Relaxed structures: RhPd

The outermost plane of Pd on both faces of a (11-20) film of RhPd was replaced by Li, Pt or Au. The film has 28 atoms in its cell. They relaxed, at the in-plane lattice that an earlier step gave it.

A (11-20) film of RhPd, about 10 Å thick, relaxed in PBEsol:
28
Lattice="8.8582 0 0 0 4.6873 0 0 0 21.1169" pbc="T T F"
Pd 4.558 2.348 6.515
Pd 2.172 3.832 6.506
Rh 6.765 0.867 6.681
Rh 8.838 2.333 6.696
Pd 4.492 4.684 7.744
Pd 2.257 1.508 7.765
Rh 6.728 3.2 7.875
Rh 0.02 4.687 7.865
Rh 6.742 0.804 9.237
Pd 4.506 2.333 9.194
Pd 2.248 3.878 9.198
Rh 0.009 2.351 9.251
Pd 2.239 1.532 10.558
Rh 6.729 3.144 10.558
Rh 0.013 4.684 10.558
Pd 4.511 4.676 10.558
Rh 6.742 0.804 11.88
Pd 4.506 2.333 11.923
Rh 0.009 2.351 11.866
Pd 2.248 3.878 11.919
Rh 6.728 3.2 13.242
Rh 0.02 4.687 13.252
Pd 2.257 1.508 13.352
Pd 4.492 4.684 13.373
Rh 6.765 0.867 14.436
Rh 8.838 2.333 14.421
Pd 4.558 2.348 14.602
Pd 2.172 3.832 14.611

A (11-20) film of RhPd, about 10 Å thick, relaxed in r2SCAN:
28
Lattice="8.8582 0 0 0 4.6873 0 0 0 21.1169" pbc="T T F"
Pd 4.564 2.346 6.431
Pd 2.156 3.853 6.426
Rh 6.765 0.858 6.648
Rh 8.833 2.331 6.653
Pd 2.262 1.527 7.718
Pd 4.486 4.679 7.696
Rh 0.02 0.003 7.837
Rh 6.729 3.185 7.852
Rh 6.746 0.79 9.219
Pd 4.507 2.328 9.166
Rh 0.012 2.35 9.234
Pd 2.251 3.892 9.172
Pd 2.241 1.544 10.558
Rh 6.733 3.133 10.558
Rh 0.013 4.679 10.558
Pd 4.512 4.67 10.558
Rh 6.746 0.79 11.898
Rh 0.012 2.35 11.883
Pd 2.251 3.892 11.945
Pd 4.507 2.328 11.951
Rh 0.02 0.003 13.28
Rh 6.729 3.185 13.265
Pd 2.262 1.527 13.399
Pd 4.486 4.679 13.421
Rh 6.765 0.858 14.469
Rh 8.833 2.331 14.464
Pd 4.564 2.346 14.686
Pd 2.156 3.853 14.691

A (11-20) film of RhPd, about 10 Å thick, with Li for the outermost Pd, relaxed in PBEsol:
28
Lattice="8.8582 0 0 0 4.6873 0 0 0 21.1065" pbc="T T F"
Li 2.115 4.04 6.399
Li 4.581 2.324 6.455
Rh 6.794 0.802 6.701
Rh 8.813 2.302 6.71
Pd 4.488 4.675 7.735
Pd 2.252 1.573 7.764
Rh 6.721 3.168 7.878
Rh 0.034 4.648 7.889
Pd 4.502 2.317 9.133
Pd 2.266 3.891 9.133
Rh 6.725 0.785 9.25
Rh 0.027 2.324 9.254
Pd 2.261 1.543 10.553
Rh 6.731 3.128 10.553
Pd 4.497 4.648 10.553
Rh 0.034 4.664 10.553
Rh 6.725 0.785 11.857
Rh 0.027 2.324 11.853
Pd 4.502 2.317 11.974
Pd 2.266 3.891 11.974
Rh 6.721 3.168 13.229
Rh 0.034 4.648 13.217
Pd 2.252 1.573 13.342
Pd 4.488 4.675 13.371
Rh 6.794 0.802 14.406
Rh 8.813 2.302 14.396
Li 4.581 2.324 14.651
Li 2.115 4.04 14.707

A (11-20) film of RhPd, about 10 Å thick, with Li for the outermost Pd, relaxed in r2SCAN:
28
Lattice="8.8582 0 0 0 4.6873 0 0 0 21.1065" pbc="T T F"
Li 2.107 4.061 6.336
Li 4.584 2.321 6.396
Rh 6.789 0.797 6.671
Rh 8.811 2.305 6.674
Pd 2.264 1.592 7.709
Pd 4.468 4.659 7.664
Rh 6.718 3.163 7.852
Rh 0.042 4.645 7.856
Pd 4.502 2.307 9.107
Pd 2.27 3.905 9.114
Rh 6.725 0.778 9.236
Rh 0.03 2.322 9.24
Pd 2.266 1.553 10.553
Rh 6.74 3.118 10.553
Pd 4.501 4.639 10.553
Rh 0.032 4.664 10.553
Rh 6.725 0.778 11.871
Rh 0.03 2.322 11.867
Pd 4.502 2.307 12
Pd 2.27 3.905 11.993
Rh 6.718 3.163 13.255
Rh 0.042 4.645 13.251
Pd 2.264 1.592 13.398
Pd 4.468 4.659 13.442
Rh 6.789 0.797 14.435
Rh 8.811 2.305 14.433
Li 4.584 2.321 14.711
Li 2.107 4.061 14.77

A (11-20) film of RhPd, about 10 Å thick, with Pt for the outermost Pd, relaxed in PBEsol:
28
Lattice="8.8582 0 0 0 4.6873 0 0 0 21.1065" pbc="T T F"
Rh 6.751 0.902 6.647
Pt 4.544 2.371 6.581
Pt 2.204 3.769 6.554
Rh 8.851 2.351 6.679
Pd 4.498 0.013 7.734
Pd 2.249 1.455 7.749
Rh 0.022 0.001 7.826
Rh 6.73 3.218 7.854
Rh 6.745 0.812 9.226
Pd 4.506 2.341 9.218
Rh 0 2.351 9.242
Pd 2.239 3.859 9.217
Rh 0.001 0.005 10.553
Pd 2.226 1.519 10.553
Rh 6.737 3.148 10.553
Pd 4.519 4.687 10.553
Rh 6.745 0.812 11.88
Pd 4.506 2.341 11.888
Rh 0 2.351 11.864
Pd 2.239 3.859 11.89
Rh 0.022 0.001 13.28
Rh 6.73 3.218 13.252
Pd 4.498 0.013 13.372
Pd 2.249 1.455 13.358
Rh 8.851 2.351 14.428
Rh 6.751 0.902 14.459
Pt 4.544 2.371 14.526
Pt 2.204 3.769 14.552

A (11-20) film of RhPd, about 10 Å thick, with Pt for the outermost Pd, relaxed in r2SCAN:
28
Lattice="8.8582 0 0 0 4.6873 0 0 0 21.1065" pbc="T T F"
Pt 4.551 2.375 6.514
Pt 2.197 3.777 6.491
Rh 6.753 0.892 6.608
Rh 8.845 2.353 6.632
Pd 4.495 0.014 7.69
Pd 2.251 1.465 7.706
Rh 0.022 0.003 7.793
Rh 6.731 3.205 7.827
Rh 6.748 0.803 9.208
Pd 4.506 2.34 9.195
Rh -0.001 2.352 9.222
Pd 2.241 3.871 9.196
Rh 8.855 0.002 10.553
Pd 2.224 1.53 10.553
Rh 6.742 3.136 10.553
Pd 4.521 4.684 10.553
Rh 6.748 0.803 11.899
Pd 4.506 2.34 11.911
Rh -0.001 2.352 11.885
Pd 2.241 3.871 11.91
Rh 0.022 0.003 13.314
Rh 6.731 3.205 13.279
Pd 4.495 0.014 13.416
Pd 2.251 1.465 13.4
Rh 6.753 0.892 14.499
Rh 8.845 2.353 14.474
Pt 4.551 2.375 14.592
Pt 2.197 3.777 14.615

A (11-20) film of RhPd, about 10 Å thick, with Au for the outermost Pd, relaxed in PBEsol:
28
Lattice="8.8582 0 0 0 4.6873 0 0 0 21.1065" pbc="T T F"
Au 4.536 2.362 6.374
Au 2.184 3.861 6.388
Rh 6.777 0.855 6.664
Rh 8.815 2.322 6.675
Pd 4.495 0.007 7.727
Pd 2.252 1.521 7.756
Rh 6.732 3.19 7.861
Rh 0.011 4.672 7.869
Rh 6.744 0.792 9.231
Rh 0.014 2.339 9.243
Pd 4.514 2.335 9.175
Pd 2.251 3.884 9.189
Pd 2.247 1.538 10.553
Rh 6.731 3.135 10.553
Rh 0.017 4.681 10.553
Pd 4.517 4.677 10.553
Rh 6.744 0.792 11.876
Rh 0.014 2.339 11.864
Pd 4.514 2.335 11.931
Pd 2.251 3.884 11.918
Rh 6.732 3.19 13.245
Rh 0.011 4.672 13.237
Pd 4.495 0.007 13.379
Pd 2.252 1.521 13.35
Rh 6.777 0.855 14.443
Rh 8.815 2.322 14.431
Au 4.536 2.362 14.733
Au 2.184 3.861 14.719

A (11-20) film of RhPd, about 10 Å thick, with Au for the outermost Pd, relaxed in r2SCAN:
28
Lattice="8.8582 0 0 0 4.6873 0 0 0 21.1065" pbc="T T F"
Au 4.536 2.362 6.281
Au 2.169 3.884 6.296
Rh 6.775 0.846 6.63
Rh 8.809 2.32 6.63
Pd 4.486 0.001 7.675
Pd 2.258 1.543 7.708
Rh 6.733 3.171 7.837
Rh 0.011 4.672 7.841
Pd 4.518 2.329 9.148
Rh 6.748 0.778 9.213
Rh 0.02 2.336 9.226
Pd 2.254 3.901 9.165
Pd 2.253 1.552 10.553
Rh 6.741 3.122 10.553
Rh 0.017 4.678 10.553
Pd 4.518 4.67 10.553
Rh 6.748 0.778 11.893
Rh 0.02 2.336 11.88
Pd 2.254 3.901 11.941
Pd 4.518 2.329 11.958
Rh 6.733 3.171 13.27
Rh 0.011 4.672 13.266
Pd 4.486 0.001 13.431
Pd 2.258 1.543 13.398
Rh 6.775 0.846 14.477
Rh 8.809 2.32 14.477
Au 4.536 2.362 14.826
Au 2.169 3.884 14.811
